Relaxed structures: MnIr2Co

Superlattices of MnIr2Co and FeIr2Co were built with (100) interfaces. Each has n planes of Mn and then n of Fe, and n was varied. Each stands free: its atoms and lattice relaxed, so the two kinds of layer share one in-plane lattice. The two pure crystals are given unstrained, in the same structure.

MnIr2Co (P4/mmm), spin-polarized, relaxed in r2SCAN+rVV10 (our DFT code) (doubtful):
{"group": "P4/mmm", "cell": {"a": 3.852, "c": 3.544}, "sites": [["Co", "1c", 0.5, 0.5, 0], ["Ir", "2e", 0, 0.5, 0.5], ["Mn", "1a", 0, 0, 0]]}

MnFeIr4Co2 (Pmmm), 1 + 1 superlattice, spin-polarized, relaxed in r2SCAN+rVV10 (our DFT code) (doubtful):
{"group": "Pmmm", "cell": {"a": 3.61, "b": 3.756, "c": 7.505}, "sites": [["Co", "2r", 0, 0.5, 0.2464], ["Fe", "1a", 0, 0, 0], ["Ir", "1f", 0.5, 0.5, 0], ["Ir", "1h", 0.5, 0.5, 0.5], ["Ir", "2s", 0.5, 0, 0.2495], ["Mn", "1c", 0, 0, 0.5]]}

MnFeIr4Co2 (Pmmm), 2 + 2 superlattice, spin-polarized, not the ground state, relaxed in PBEsol (VASP) (doubtful):
{"group": "Pmmm", "cell": {"a": 3.567, "b": 3.727, "c": 14.907}, "sites": [["Co", "1e", 0, 0.5, 0], ["Co", "1g", 0, 0.5, 0.5], ["Co", "2r", 0, 0.5, 0.2502], ["Fe", "2q", 0, 0, 0.3752], ["Ir", "1b", 0.5, 0, 0], ["Ir", "1d", 0.5, 0, 0.5], ["Ir", "2s", 0.5, 0, 0.2505], ["Ir", "2t", 0.5, 0.5, 0.1253], ["Ir", "2t", 0.5, 0.5, 0.375], ["Mn", "2q", 0, 0, 0.1252]]}

MnFeIr4Co2 (Pmmm), 2 + 2 superlattice, spin-polarized, not the ground state, relaxed in r2SCAN+rVV10 (our DFT code) (doubtful):
{"group": "Pmmm", "cell": {"a": 3.597, "b": 3.785, "c": 15.182}, "sites": [["Co", "1e", 0, 0.5, 0], ["Co", "1g", 0, 0.5, 0.5], ["Co", "2r", 0, 0.5, 0.2517], ["Fe", "2q", 0, 0, 0.3732], ["Ir", "1b", 0.5, 0, 0], ["Ir", "1d", 0.5, 0, 0.5], ["Ir", "2s", 0.5, 0, 0.2503], ["Ir", "2t", 0.5, 0.5, 0.1244], ["Ir", "2t", 0.5, 0.5, 0.375], ["Mn", "2q", 0, 0, 0.1264]]}

FeIr2Co (P4/mmm), spin-polarized, relaxed in r2SCAN+rVV10 (our DFT code) (doubtful):
{"group": "P4/mmm", "cell": {"a": 3.79, "c": 3.615}, "sites": [["Co", "1c", 0.5, 0.5, 0], ["Fe", "1a", 0, 0, 0], ["Ir", "2e", 0, 0.5, 0.5]]}
